Tetragonal LaCu2BiO2S2 from first principles

This crystal was built from LaCu2BiO2Se2 (P4mm) by replacing Se by S.

Method
PBEsol: plane-wave DFT (our DFT code), gave the structure
HSE06: hybrid DFT (our DFT code), relaxed for itself
SevenNet-l3i5: machine-learned potential, relaxed for itself

Computing times, on virtual CPUs of a shared AMD EPYC server
Method | k-points | One run
PBEsol (our DFT code) | 9×9×4 | 47 s on 1 CPU
r2SCAN (our DFT code) | 9×9×4 | 43 s on 1 CPU
MS-B86bl (VASP) | 9×9×4 | not given
LC-ωPBE (our DFT code) | 4×4×2 | 1.8 min on 1 CPU
HSE06 (our DFT code) | 9×9×4 | 1.8 min on 6 CPUs
SevenNet-l3i5 | n/a | under 1 s on 1 CPU
One run is the wall time to compute the 8-atom cell from scratch, at fixed geometry with those k-points, plus any analysis of its bands, orbitals and charges, which differs between methods. Semilocal runs correct the energies, forces and stresses of LC-ωPBE (our DFT code) for a coarse k-mesh, and a single run's time leaves them out.

Spin-orbit coupling is left out of the properties listed below, though the crystal holds Bi. The formation energy's elemental references include the S8 molecule.

Structure
The crystal is tetragonal (P4mm). Its primitive cell in extended XYZ format, in Å:
8
Lattice="0 0 3.8915 -3.8915 0 0 0 -8.4209 0" pbc="T T T"
O 0 -1.241 1.946
O -1.946 -1.241 0
Cu 0 -5.434 1.946
Cu -1.946 -5.434 0
S 0 -4.136 0
S -1.946 -6.853 1.946
La 0 -8.298 0
Bi -1.946 -2.424 1.946

La has 4 O at 2.38 Å; Bi has 4 O at 2.28 Å.

Stability
At 0 K, PBEsol finds no imaginary vibration at the zone centre, though SevenNet-l3i5 finds it unstable, with imaginary vibration in a supercell of 32 atoms (down to 26i cm⁻¹).

Properties
Property | PBEsol | HSE06 | SevenNet-l3i5
Band gap (eV) | 0.61 | 1.44 | n/a
Formation energy (eV/atom) | −1.422 | −1.465 | −1.369
Volume per atom (Å³) | 15.94 | 16.55 | 16.91
Bulk modulus (GPa) | 94 | 85 | 69
Harmonic-mean electron mass (m_e) | 0.297 | 0.270 | n/a
Shear modulus (GPa) | 40 | 36 | 22

In PBEsol the gap is nearly direct; the valence edge is mainly S p and Cu d. LC-ωPBE typically makes a semiconductor's gap 4.5 eV too wide. The hybrid LC-ωPBE in our DFT code disagrees on the band gap, giving 6.10 eV.